Relaxed structures: Cd2SeTe

In Cd2SeTe, one Cd atom in 16 (site 3 of 4) was replaced by Al, Zn or In. All runs used one cell of 32 atoms, in which the atoms and the lattice relaxed.

Cd2SeTe (Cm), relaxed in r2SCAN+D3(BJ)-ATM:
{"group": "Cm", "cell": {"a": 16.517, "b": 4.474, "c": 7.714, "beta": 117.79}, "sites": [["Cd", "2a", 0.0002, 0.5, 0.8266], ["Cd", "2a", 0.0006, 0, 0.3436], ["Cd", "2a", 0.2408, 0, 0.9209], ["Cd", "2a", 0.2593, 0.5, 0.4096], ["Se", "2a", 0.1836, 0.5, 0.0183], ["Se", "2a", 0.4422, 0.5, 0.6104], ["Te", "2a", 0.1919, 0, 0.5202], ["Te", "2a", 0.433, 0, 0.1021]]}

Al substituting for Cd (site 3 of 4) in Cd2SeTe (Cm), 1 in 16, relaxed in r2SCAN:
32
Lattice="-3.6357 -4.5021 6.8244 -3.6357 4.5021 6.8244 -12.9466 4.5021 -6.8487" pbc="T T T"
Cd -10.973 4.51 -2.998
Cd -7.039 2.251 -2.373
Te -12.94 4.475 -0.97
Cd -4.369 -0.038 0.707
Cd -12.649 2.251 0.747
Cd -12.755 6.753 0.677
Cd -8.929 -0.04 1.235
Cd -17.215 2.251 1.19
Cd -8.929 4.542 1.235
Cd -17.187 6.753 1.196
Se -1.957 -0.003 1.849
Se -10.207 2.251 1.866
Se -14.796 2.251 2.363
Se -14.797 6.753 2.397
Se -6.471 -0.184 2.472
Al -6.314 -2.251 3.799
Cd -6.301 2.251 3.759
Cd -14.609 4.494 3.827
Cd -2.417 0.003 4.46
Cd -10.708 2.251 4.474
Te -4.017 -2.251 5.152
Te -3.89 2.251 5.23
Te -12.158 -0.012 5.254
Te -12.158 4.514 5.254
Te -8.143 -2.251 5.773
Te -8.239 2.251 5.823
Te -16.576 4.529 5.855
Cd -8.004 0.038 7.532
Se -5.593 0.003 8.674
Se -13.952 2.251 8.658
Se -10.107 0.184 9.297
Cd -6.053 -0.003 11.284

Al substituting for Cd (site 3 of 4) in Cd2SeTe (Cm), 1 in 16, relaxed in PBEsol:
32
Lattice="-3.6022 -4.4574 6.7683 -3.6022 4.4574 6.7683 -12.8208 4.4574 -6.789" pbc="T T T"
Cd -10.863 4.465 -2.973
Cd -6.965 2.229 -2.351
Te -12.81 4.431 -0.965
Cd -4.329 -0.033 0.703
Cd -12.528 2.229 0.735
Cd -12.63 6.686 0.668
Cd -8.843 -0.036 1.223
Cd -17.049 2.229 1.182
Cd -8.843 4.493 1.223
Cd -17.025 6.686 1.188
Se -1.939 -0.003 1.837
Se -10.114 2.229 1.854
Se -14.65 2.229 2.343
Se -6.411 -0.148 2.443
Se -14.652 6.686 2.375
Al -6.26 -2.229 3.76
Cd -6.243 2.229 3.759
Cd -14.466 4.45 3.795
Cd -2.394 -0.001 4.425
Cd -10.614 2.229 4.438
Te -3.972 -2.229 5.122
Te -12.045 -0.015 5.213
Te -3.848 2.229 5.193
Te -12.045 4.473 5.213
Te -8.072 -2.229 5.738
Te -8.172 2.229 5.784
Te -16.412 4.484 5.804
Cd -7.931 0.033 7.471
Se -5.541 0.003 8.605
Se -13.817 2.229 8.588
Se -10.013 0.148 9.211
Cd -5.996 0.001 11.193

Al substituting for Cd (site 3 of 4) in Cd2SeTe (Cm), 1 in 16, relaxed in HSE06:
32
Lattice="-3.6459 -4.4984 6.8481 -3.6459 4.4984 6.8481 -12.9726 4.4984 -6.8672" pbc="T T T"
Cd -10.991 4.506 -2.998
Cd -7.057 2.249 -2.38
Te -12.971 4.474 -0.981
Cd -4.375 -0.029 0.709
Cd -12.687 2.249 0.735
Cd -12.782 6.748 0.674
Cd -8.947 -0.037 1.244
Cd -17.244 2.249 1.198
Cd -8.947 4.536 1.244
Cd -17.211 6.748 1.209
Se -1.96 -0.003 1.854
Se -10.247 2.249 1.877
Se -14.822 2.249 2.376
Se -14.815 6.748 2.41
Se -6.485 -0.172 2.482
Al -6.342 -2.249 3.811
Cd -6.313 2.249 3.821
Cd -14.636 4.491 3.851
Cd -2.428 -0.002 4.465
Cd -10.736 2.249 4.489
Te -4.039 -2.249 5.168
Te -12.185 -0.011 5.282
Te -3.89 2.249 5.257
Te -12.185 4.51 5.282
Te -8.164 -2.249 5.784
Te -8.27 2.249 5.853
Te -16.617 4.523 5.867
Cd -8.021 0.029 7.557
Se -5.606 0.003 8.702
Se -13.988 2.249 8.694
Se -10.131 0.172 9.33
Cd -6.073 0.002 11.313

Zn substituting for Cd (site 3 of 4) in Cd2SeTe (Cm), 1 in 16, relaxed in r2SCAN:
32
Lattice="-3.6293 -4.4687 6.8133 -3.6293 4.4687 6.8133 -12.9304 4.4687 -6.8411" pbc="T T T"
Cd -10.971 4.473 -3.005
Cd -6.993 2.234 -2.339
Te -12.913 4.455 -0.97
Cd -4.405 0.006 0.727
Cd -12.62 2.234 0.726
Cd -12.695 6.703 0.696
Cd -8.866 -0.034 1.218
Cd -8.866 4.503 1.218
Se -1.961 0.005 1.846
Se -10.19 2.234 1.856
Se -14.774 2.234 2.335
Se -14.792 6.703 2.357
Se -6.475 -0.117 2.462
Zn -6.307 -2.234 3.829
Cd -6.325 2.234 3.821
Cd -14.6 4.464 3.808
Cd -2.409 -0.029 4.459
Cd -10.682 2.234 4.462
Te -3.999 -2.234 5.136
Te -12.157 -0.013 5.221
Te -3.874 2.234 5.196
Te -12.157 4.482 5.221
Te -8.14 -2.234 5.787
Te -16.542 4.483 5.843
Te -8.254 2.234 5.863
Cd -8.034 -0.006 7.541
Cd -4.251 -2.234 7.965
Cd -4.263 2.234 7.993
Se -5.59 -0.005 8.659
Se -13.897 2.234 8.659
Se -10.104 0.117 9.276
Cd -6.038 0.029 11.272

Zn substituting for Cd (site 3 of 4) in Cd2SeTe (Cm), 1 in 16, relaxed in PBEsol:
32
Lattice="-3.5939 -4.4255 6.7534 -3.5939 4.4255 6.7534 -12.8063 4.4255 -6.7821" pbc="T T T"
Cd -10.863 4.43 -2.979
Cd -6.925 2.213 -2.317
Te -12.786 4.412 -0.965
Cd -4.363 0.007 0.717
Cd -12.5 2.213 0.715
Cd -12.572 6.638 0.686
Cd -8.781 -0.032 1.206
Cd -8.781 4.457 1.206
Se -1.944 0.005 1.831
Se -10.095 2.213 1.84
Se -14.63 2.213 2.313
Se -14.648 6.638 2.334
Se -6.411 -0.111 2.437
Zn -6.246 -2.213 3.791
Cd -6.262 2.213 3.79
Cd -14.457 4.421 3.774
Cd -2.385 -0.03 4.423
Cd -10.582 2.213 4.423
Te -3.96 -2.213 5.096
Te -12.04 -0.014 5.177
Te -3.835 2.213 5.155
Te -12.04 4.44 5.177
Te -8.059 -2.213 5.735
Te -8.175 2.213 5.81
Te -16.38 4.439 5.789
Cd -7.957 -0.007 7.47
Cd -4.21 -2.213 7.896
Cd -4.223 2.213 7.923
Se -5.538 -0.005 8.585
Se -13.764 2.213 8.583
Se -10.005 0.111 9.191
Cd -5.979 0.03 11.176

Zn substituting for Cd (site 3 of 4) in Cd2SeTe (Cm), 1 in 16, relaxed in HSE06:
32
Lattice="-3.6337 -4.4726 6.8322 -3.6337 4.4726 6.8322 -12.9399 4.4726 -6.8568" pbc="T T T"
Cd -10.971 4.476 -3.006
Cd -7.005 2.236 -2.347
Te -12.923 4.461 -0.978
Cd -4.411 0.005 0.717
Cd -12.646 2.236 0.715
Cd -12.705 6.709 0.691
Cd -8.877 -0.029 1.225
Cd -8.877 4.502 1.225
Cd -17.205 6.709 1.168
Se -1.97 0.004 1.854
Se -10.214 2.236 1.862
Se -14.784 2.236 2.35
Se -14.795 6.709 2.368
Se -6.476 -0.105 2.464
Zn -6.309 -2.236 3.838
Cd -6.322 2.236 3.843
Cd -14.605 4.469 3.826
Cd -2.416 -0.027 4.47
Cd -10.695 2.236 4.472
Te -3.994 -2.236 5.165
Te -12.164 -0.012 5.245
Te -3.874 2.236 5.226
Te -12.164 4.484 5.245
Te -8.154 -2.236 5.802
Te -8.263 2.236 5.873
Te -16.556 4.484 5.854
Cd -8.045 -0.005 7.549
Cd -4.258 -2.236 7.996
Se -5.603 -0.004 8.687
Se -13.911 2.236 8.687
Se -10.11 0.105 9.296
Cd -6.05 0.027 11.303

In substituting for Cd (site 3 of 4) in Cd2SeTe (Cm), 1 in 16, relaxed in r2SCAN:
32
Lattice="-3.625 -4.534 6.8571 -3.625 4.534 6.8571 -12.9565 4.534 -6.9071" pbc="T T T"
Cd -10.989 4.529 -3.042
Cd -7.039 2.267 -2.412
Cd -15.339 4.543 -2.392
Te -12.911 4.531 -0.969
Cd -4.364 0.015 0.712
Cd -12.711 2.267 0.707
Cd -12.686 6.801 0.7
Cd -8.951 0.025 1.154
Cd -17.219 2.267 1.206
Cd -8.951 4.509 1.154
Cd -17.2 6.801 1.184
Se -1.957 -0.003 1.888
Se -10.274 2.267 1.85
Se -6.509 0.101 2.355
Se -14.805 2.267 2.386
Se -6.509 4.433 2.355
Se -14.79 6.801 2.376
In -6.292 -2.267 3.681
Cd -14.614 4.539 3.815
Cd -6.318 2.267 3.898
Cd -10.686 2.267 4.479
Cd -18.964 4.525 4.465
Te -12.152 -0.012 5.209
Te -12.152 4.546 5.209
Te -3.874 -2.267 5.276
Te -3.866 2.267 5.279
Te -8.201 -2.267 5.856
Te -8.265 2.267 5.935
Te -16.536 4.537 5.888
Cd -7.989 -0.015 7.569
Se -5.582 0.003 8.745
Se -13.852 2.267 8.679

In substituting for Cd (site 3 of 4) in Cd2SeTe (Cm), 1 in 16, relaxed in PBEsol:
32
Lattice="-3.5916 -4.4875 6.7983 -3.5916 4.4875 6.7983 -12.8307 4.4875 -6.8444" pbc="T T T"
Cd -10.879 4.483 -3.011
Cd -6.967 2.244 -2.39
Cd -15.192 4.496 -2.365
Te -12.785 4.484 -0.96
Cd -4.323 0.01 0.704
Cd -12.592 2.244 0.701
Cd -12.567 6.731 0.693
Cd -8.866 0.023 1.142
Cd -8.866 4.464 1.142
Cd -17.059 2.244 1.201
Cd -17.036 6.731 1.178
Se -10.177 2.244 1.833
Se -1.941 -0.005 1.875
Se -6.448 0.103 2.332
Se -6.448 4.385 2.332
Se -14.664 2.244 2.368
Se -14.647 6.731 2.358
In -6.232 -2.244 3.656
Cd -14.471 4.492 3.788
Cd -6.252 2.244 3.868
Cd -10.584 2.244 4.44
Cd -18.784 4.479 4.433
Te -3.834 -2.244 5.239
Te -12.034 -0.012 5.167
Te -3.829 2.244 5.24
Te -12.034 4.499 5.167
Te -8.125 -2.244 5.812
Te -16.377 4.491 5.838
Te -8.186 2.244 5.879
Cd -7.915 -0.01 7.502
Se -13.725 2.244 8.605
Se -5.533 0.005 8.673

In substituting for Cd (site 3 of 4) in Cd2SeTe (Cm), 1 in 16, relaxed in r2SCAN+D3(BJ)-ATM:
32
Lattice="-3.6037 -4.5149 6.8185 -3.6037 4.5149 6.8185 -12.899 4.5149 -6.878" pbc="T T T"
Cd -10.943 4.509 -3.033
Cd -6.998 2.257 -2.403
Cd -15.268 4.521 -2.382
Te -12.851 4.512 -0.965
Cd -4.339 0.023 0.709
Cd -12.648 2.257 0.702
Cd -12.62 6.772 0.696
Cd -8.907 0.027 1.137
Cd -8.907 4.488 1.137
Cd -17.138 2.257 1.188
Cd -17.12 6.772 1.167
Se -10.221 2.257 1.834
Se -1.944 -0.003 1.879
Se -6.48 0.112 2.335
Se -6.48 4.403 2.335
Se -14.738 2.257 2.367
Se -14.721 6.772 2.355
In -6.258 -2.257 3.635
Cd -14.547 4.521 3.785
Cd -6.293 2.257 3.886
Cd -18.871 4.509 4.436
Cd -10.632 2.257 4.452
Te -3.86 -2.257 5.242
Te -12.092 -0.014 5.168
Te -3.846 2.257 5.248
Te -12.092 4.529 5.168
Te -8.148 -2.257 5.811
Te -8.229 2.257 5.912
Te -16.455 4.518 5.854
Cd -7.943 -0.023 7.527
Se -13.774 2.257 8.62
Se -5.548 0.003 8.697

In substituting for Cd (site 3 of 4) in Cd2SeTe (Cm), 1 in 16, relaxed in HSE06:
32
Lattice="-3.6432 -4.5272 6.8876 -3.6432 4.5272 6.8876 -12.9839 4.5272 -6.9179" pbc="T T T"
Cd -11.01 4.527 -3.037
Cd -7.087 2.264 -2.408
Te -12.946 4.523 -0.973
Cd -4.368 -0.023 0.718
Cd -12.742 2.264 0.711
Cd -12.729 6.791 0.702
Cd -8.966 0.016 1.179
Cd -17.257 2.264 1.224
Cd -8.966 4.511 1.179
Cd -17.229 6.791 1.199
Se -1.959 -0.008 1.897
Se -10.301 2.264 1.869
Se -6.511 0.035 2.371
Se -14.837 2.264 2.402
Se -14.82 6.791 2.4
In -6.384 -2.264 3.812
Cd -6.317 2.264 3.861
Cd -14.653 4.528 3.85
Cd -2.398 0.008 4.527
Cd -10.717 2.264 4.502
Te -3.902 -2.264 5.299
Te -12.196 -0.001 5.257
Te -3.884 2.264 5.296
Te -12.196 4.528 5.257
Te -8.265 2.264 5.912
Te -16.589 4.531 5.914
Te -8.29 -2.264 5.955
Cd -8.011 0.023 7.606
Se -13.92 2.264 8.744
Se -5.603 0.008 8.784
Se -10.155 -0.035 9.259
Cd -6.041 -0.008 11.415
